Relaxed structures: Rb2TlTb3S6

Hydrostatic pressure was applied to Rb2TlTb3S6. The atoms and the lattice relaxed at each pressure.

Rb2TlTb3S6 (C2/m), at 0.5 GPa, spin-polarized, relaxed in PBEsol:
{"group": "C2/m", "cell": {"a": 6.932, "b": 12.006, "c": 7.804, "beta": 107.22}, "sites": [["Rb", "4g", 0, 0.3333, 0], ["S", "4i", 0.2292, 0, 0.6967], ["S", "8j", 0.2338, 0.3348, 0.6968], ["Tb", "2d", 0, 0.5, 0.5], ["Tb", "4h", 0, 0.1665, 0.5], ["Tl", "2a", 0, 0, 0]]}

Rb2TlTb3S6 (C2/m), at 1 GPa, spin-polarized, relaxed in PBEsol:
{"group": "C2/m", "cell": {"a": 6.909, "b": 11.965, "c": 7.779, "beta": 107.22}, "sites": [["Rb", "4g", 0, 0.3333, 0], ["S", "4i", 0.2295, 0, 0.6975], ["S", "8j", 0.2341, 0.3348, 0.6977], ["Tb", "2d", 0, 0.5, 0.5], ["Tb", "4h", 0, 0.1666, 0.5], ["Tl", "2a", 0, 0, 0]]}
